Relaxed structures: PtPdCuSn

In PtPdCuSn, every Pt atom was replaced by Zn, Ag or Au. Each began in the structure of PtPdCuSn, and the atoms and the lattice relaxed within its symmetry.

PtPdCuSn (I-4m2), relaxed in vdW-DF2 (VASP):
{"group": "I-4m2", "cell": {"a": 4.236, "c": 7.868}, "sites": [["Cu", "2d", 0, 0.5, 0.75], ["Pd", "2a", 0, 0, 0], ["Pt", "2b", 0, 0, 0.5], ["Sn", "2c", 0, 0.5, 0.25]]}

PtPdCuSn (I-4m2), relaxed in LDA (GPAW):
{"group": "I-4m2", "cell": {"a": 3.977, "c": 7.465}, "sites": [["Cu", "2d", 0, 0.5, 0.75], ["Pd", "2a", 0, 0, 0], ["Pt", "2b", 0, 0, 0.5], ["Sn", "2c", 0, 0.5, 0.25]]}

PtPdCuSn (I-4m2), relaxed in r2SCAN+SOC (our DFT code):
{"group": "I-4m2", "cell": {"a": 4.047, "c": 7.518}, "sites": [["Cu", "2d", 0, 0.5, 0.75], ["Pd", "2a", 0, 0, 0], ["Pt", "2b", 0, 0, 0.5], ["Sn", "2c", 0, 0.5, 0.25]]}

PtPdCuSn (I-4m2), relaxed in HSEsol (our DFT code):
{"group": "I-4m2", "cell": {"a": 4.026, "c": 7.399}, "sites": [["Cu", "2d", 0, 0.5, 0.75], ["Pd", "2a", 0, 0, 0], ["Pt", "2b", 0, 0, 0.5], ["Sn", "2c", 0, 0.5, 0.25]]}

PtPdCuSn (I-4m2), relaxed in rev-vdW-DF2 (CP2K):
{"group": "I-4m2", "cell": {"a": 4.089, "c": 7.685}, "sites": [["Cu", "2d", 0, 0.5, 0.75], ["Pd", "2a", 0, 0, 0], ["Pt", "2b", 0, 0, 0.5], ["Sn", "2c", 0, 0.5, 0.25]]}

ZnPdCuSn (I-4m2), relaxed in PBEsol (our DFT code):
{"group": "I-4m2", "cell": {"a": 3.868, "c": 8.1}, "sites": [["Cu", "2d", 0, 0.5, 0.75], ["Pd", "2a", 0, 0, 0], ["Sn", "2c", 0, 0.5, 0.25], ["Zn", "2b", 0, 0, 0.5]]}

ZnPdCuSn (I-4m2), relaxed in LDA (GPAW):
{"group": "I-4m2", "cell": {"a": 3.822, "c": 8.018}, "sites": [["Cu", "2d", 0, 0.5, 0.75], ["Pd", "2a", 0, 0, 0], ["Sn", "2c", 0, 0.5, 0.25], ["Zn", "2b", 0, 0, 0.5]]}

ZnPdCuSn (I-4m2), relaxed in r2SCAN+SOC (our DFT code):
{"group": "I-4m2", "cell": {"a": 3.892, "c": 8.133}, "sites": [["Cu", "2d", 0, 0.5, 0.75], ["Pd", "2a", 0, 0, 0], ["Sn", "2c", 0, 0.5, 0.25], ["Zn", "2b", 0, 0, 0.5]]}

ZnPdCuSn (I-4m2), relaxed in HSEsol (our DFT code):
{"group": "I-4m2", "cell": {"a": 3.867, "c": 8.051}, "sites": [["Cu", "2d", 0, 0.5, 0.75], ["Pd", "2a", 0, 0, 0], ["Sn", "2c", 0, 0.5, 0.25], ["Zn", "2b", 0, 0, 0.5]]}

ZnPdCuSn (I-4m2), relaxed in rev-vdW-DF2 (CP2K):
{"group": "I-4m2", "cell": {"a": 3.945, "c": 8.345}, "sites": [["Cu", "2d", 0, 0.5, 0.75], ["Pd", "2a", 0, 0, 0], ["Sn", "2c", 0, 0.5, 0.25], ["Zn", "2b", 0, 0, 0.5]]}

AgPdCuSn (I-4m2), relaxed in r2SCAN (our DFT code):
{"group": "I-4m2", "cell": {"a": 4.034, "c": 7.959}, "sites": [["Ag", "2b", 0, 0, 0.5], ["Cu", "2d", 0, 0.5, 0.75], ["Pd", "2a", 0, 0, 0], ["Sn", "2c", 0, 0.5, 0.25]]}

AgPdCuSn (I-4m2), relaxed in PBEsol (our DFT code):
{"group": "I-4m2", "cell": {"a": 4.0, "c": 7.907}, "sites": [["Ag", "2b", 0, 0, 0.5], ["Cu", "2d", 0, 0.5, 0.75], ["Pd", "2a", 0, 0, 0], ["Sn", "2c", 0, 0.5, 0.25]]}

AgPdCuSn (I-4m2), relaxed in vdW-DF2 (VASP):
{"group": "I-4m2", "cell": {"a": 4.23, "c": 8.442}, "sites": [["Ag", "2b", 0, 0, 0.5], ["Cu", "2d", 0, 0.5, 0.75], ["Pd", "2a", 0, 0, 0], ["Sn", "2c", 0, 0.5, 0.25]]}

AgPdCuSn (I-4m2), relaxed in LDA (GPAW):
{"group": "I-4m2", "cell": {"a": 3.961, "c": 7.813}, "sites": [["Ag", "2b", 0, 0, 0.5], ["Cu", "2d", 0, 0.5, 0.75], ["Pd", "2a", 0, 0, 0], ["Sn", "2c", 0, 0.5, 0.25]]}

AgPdCuSn (I-4m2), relaxed in r2SCAN+SOC (our DFT code):
{"group": "I-4m2", "cell": {"a": 4.032, "c": 7.96}, "sites": [["Ag", "2b", 0, 0, 0.5], ["Cu", "2d", 0, 0.5, 0.75], ["Pd", "2a", 0, 0, 0], ["Sn", "2c", 0, 0.5, 0.25]]}

AgPdCuSn (I-4m2), relaxed in HSEsol (our DFT code):
{"group": "I-4m2", "cell": {"a": 4.02, "c": 7.802}, "sites": [["Ag", "2b", 0, 0, 0.5], ["Cu", "2d", 0, 0.5, 0.75], ["Pd", "2a", 0, 0, 0], ["Sn", "2c", 0, 0.5, 0.25]]}

AgPdCuSn (I-4m2), relaxed in HSE06 (our DFT code):
{"group": "I-4m2", "cell": {"a": 4.072, "c": 7.893}, "sites": [["Ag", "2b", 0, 0, 0.5], ["Cu", "2d", 0, 0.5, 0.75], ["Pd", "2a", 0, 0, 0], ["Sn", "2c", 0, 0.5, 0.25]]}

AgPdCuSn (I-4m2), relaxed in rev-vdW-DF2 (CP2K):
{"group": "I-4m2", "cell": {"a": 4.072, "c": 8.164}, "sites": [["Ag", "2b", 0, 0, 0.5], ["Cu", "2d", 0, 0.5, 0.75], ["Pd", "2a", 0, 0, 0], ["Sn", "2c", 0, 0.5, 0.25]]}

AuPdCuSn (I-4m2), relaxed in PBEsol (our DFT code):
{"group": "I-4m2", "cell": {"a": 4.043, "c": 7.806}, "sites": [["Au", "2b", 0, 0, 0.5], ["Cu", "2d", 0, 0.5, 0.75], ["Pd", "2a", 0, 0, 0], ["Sn", "2c", 0, 0.5, 0.25]]}

AuPdCuSn (I-4m2), relaxed in LDA (GPAW):
{"group": "I-4m2", "cell": {"a": 4.02, "c": 7.702}, "sites": [["Au", "2b", 0, 0, 0.5], ["Cu", "2d", 0, 0.5, 0.75], ["Pd", "2a", 0, 0, 0], ["Sn", "2c", 0, 0.5, 0.25]]}

AuPdCuSn (I-4m2), relaxed in r2SCAN+SOC (our DFT code):
{"group": "I-4m2", "cell": {"a": 4.145, "c": 7.56}, "sites": [["Au", "2b", 0, 0, 0.5], ["Cu", "2d", 0, 0.5, 0.75], ["Pd", "2a", 0, 0, 0], ["Sn", "2c", 0, 0.5, 0.25]]}

AuPdCuSn (I-4m2), relaxed in HSEsol (our DFT code):
{"group": "I-4m2", "cell": {"a": 4.185, "c": 7.246}, "sites": [["Au", "2b", 0, 0, 0.5], ["Cu", "2d", 0, 0.5, 0.75], ["Pd", "2a", 0, 0, 0], ["Sn", "2c", 0, 0.5, 0.25]]}

AuPdCuSn (I-4m2), relaxed in rev-vdW-DF2 (CP2K) (doubtful: it relaxed to a cell whose proportions differ from the given one's by over 8%):
{"group": "I-4m2", "cell": {"a": 4.1, "c": 8.071}, "sites": [["Au", "2b", 0, 0, 0.5], ["Cu", "2d", 0, 0.5, 0.75], ["Pd", "2a", 0, 0, 0], ["Sn", "2c", 0, 0.5, 0.25]]}
